Relaxed structures: Cu2B2S3Se

Biaxial strain was applied to Cu2B2S3Se in the (001) plane. Positive strain is tensile. Indices refer to the conventional cell of the ordered crystal (C2). On the tetragonal axes of the simpler crystal in which S and Se aren't told apart, (001) is of the type {101}. The atoms and the rest of the lattice relaxed, so that the only stress is the imposed one.

Cu2B2S3Se (C2), -2% biaxial strain in the (001) plane, relaxed in r2SCAN:
{"group": "C2", "cell": {"a": 10.229, "b": 4.913, "c": 5.183, "beta": 118.1}, "sites": [["B", "4c", 0.1275, 0.5243, 0.3871], ["Cu", "4c", 0.1368, 0.9963, 0.8794], ["S", "2b", 0, 0.7231, 0.5], ["S", "4c", 0.2487, 0.2695, 0.6909], ["Se", "2a", 0, 0.3126, 0]]}

Cu2B2S3Se (C2), -2% biaxial strain in the (001) plane, relaxed in PBEsol:
{"group": "C2", "cell": {"a": 10.192, "b": 4.862, "c": 5.143, "beta": 118.01}, "sites": [["B", "4c", 0.1273, 0.5243, 0.387], ["Cu", "4c", 0.1378, 0.9962, 0.8798], ["S", "2b", 0, 0.7252, 0.5], ["S", "4c", 0.2489, 0.2696, 0.6923], ["Se", "2a", 0, 0.3107, 0]]}

Cu2B2S3Se (C2), -1% biaxial strain in the (001) plane, relaxed in r2SCAN:
{"group": "C2", "cell": {"a": 10.333, "b": 4.963, "c": 5.148, "beta": 118.23}, "sites": [["B", "4c", 0.128, 0.524, 0.3876], ["Cu", "4c", 0.1351, 0.9988, 0.8761], ["S", "2b", 0, 0.7204, 0.5], ["S", "4c", 0.2495, 0.269, 0.6926], ["Se", "2a", 0, 0.3121, 0]]}

Cu2B2S3Se (C2), -1% biaxial strain in the (001) plane, relaxed in PBEsol:
{"group": "C2", "cell": {"a": 10.296, "b": 4.912, "c": 5.106, "beta": 118.12}, "sites": [["B", "4c", 0.1278, 0.5241, 0.3876], ["Cu", "4c", 0.1359, 0.9987, 0.8765], ["S", "2b", 0, 0.7224, 0.5], ["S", "4c", 0.2496, 0.269, 0.6941], ["Se", "2a", 0, 0.3101, 0]]}

Cu2B2S3Se (C2), +1% biaxial strain in the (001) plane, relaxed in r2SCAN:
{"group": "C2", "cell": {"a": 10.541, "b": 5.064, "c": 5.085, "beta": 118.52}, "sites": [["B", "4c", 0.1287, 0.5232, 0.3884], ["Cu", "4c", 0.132, 0.0035, 0.8694], ["S", "2b", 0, 0.7154, 0.5], ["S", "4c", 0.2491, 0.7681, 0.3043], ["Se", "2a", 0, 0.3109, 0]]}

Cu2B2S3Se (C2), +1% biaxial strain in the (001) plane, relaxed in PBEsol:
{"group": "C2", "cell": {"a": 10.503, "b": 5.011, "c": 5.036, "beta": 118.37}, "sites": [["B", "4c", 0.1287, 0.5236, 0.3888], ["Cu", "4c", 0.1325, 0.0034, 0.8697], ["S", "2b", 0, 0.7172, 0.5], ["S", "4c", 0.2491, 0.768, 0.3025], ["Se", "2a", 0, 0.309, 0]]}

Cu2B2S3Se (C2), +2% biaxial strain in the (001) plane, relaxed in r2SCAN:
{"group": "C2", "cell": {"a": 10.595, "b": 5.114, "c": 5.056, "beta": 118.17}, "sites": [["B", "4c", 0.129, 0.4772, 0.8693], ["Cu", "4c", 0.1306, 0.9943, 0.3953], ["S", "2b", 0, 0.2869, 0.5], ["S", "4c", 0.2485, 0.2323, 0.1942], ["Se", "2a", 0, 0.6896, 0]]}

Cu2B2S3Se (C2), +2% biaxial strain in the (001) plane, relaxed in PBEsol:
{"group": "C2", "cell": {"a": 10.55, "b": 5.06, "c": 5.003, "beta": 117.93}, "sites": [["B", "4c", 0.1291, 0.4768, 0.8689], ["Cu", "4c", 0.1312, 0.9944, 0.396], ["S", "2b", 0, 0.2852, 0.5], ["S", "4c", 0.2485, 0.2324, 0.196], ["Se", "2a", 0, 0.6916, 0]]}

Cu2B2S3Se (C2), +2% biaxial strain in the (001) plane, other dimensions held, relaxed in r2SCAN:
{"group": "C2", "cell": {"a": 10.646, "b": 5.114, "c": 5.139, "beta": 118.84}, "sites": [["B", "4c", 0.1288, 0.523, 0.3884], ["Cu", "4c", 0.1317, 0.0044, 0.8682], ["S", "2b", 0, 0.714, 0.5], ["S", "4c", 0.2489, 0.768, 0.3049], ["Se", "2a", 0, 0.3112, 0]]}

Cu2B2S3Se (C2), +2% biaxial strain in the (001) plane, other dimensions held, relaxed in PBEsol:
{"group": "C2", "cell": {"a": 10.603, "b": 5.06, "c": 5.093, "beta": 118.68}, "sites": [["B", "4c", 0.1287, 0.4766, 0.8687], ["Cu", "4c", 0.1324, 0.9957, 0.3961], ["S", "2b", 0, 0.284, 0.5], ["S", "4c", 0.2488, 0.2322, 0.1947], ["Se", "2a", 0, 0.6909, 0]]}
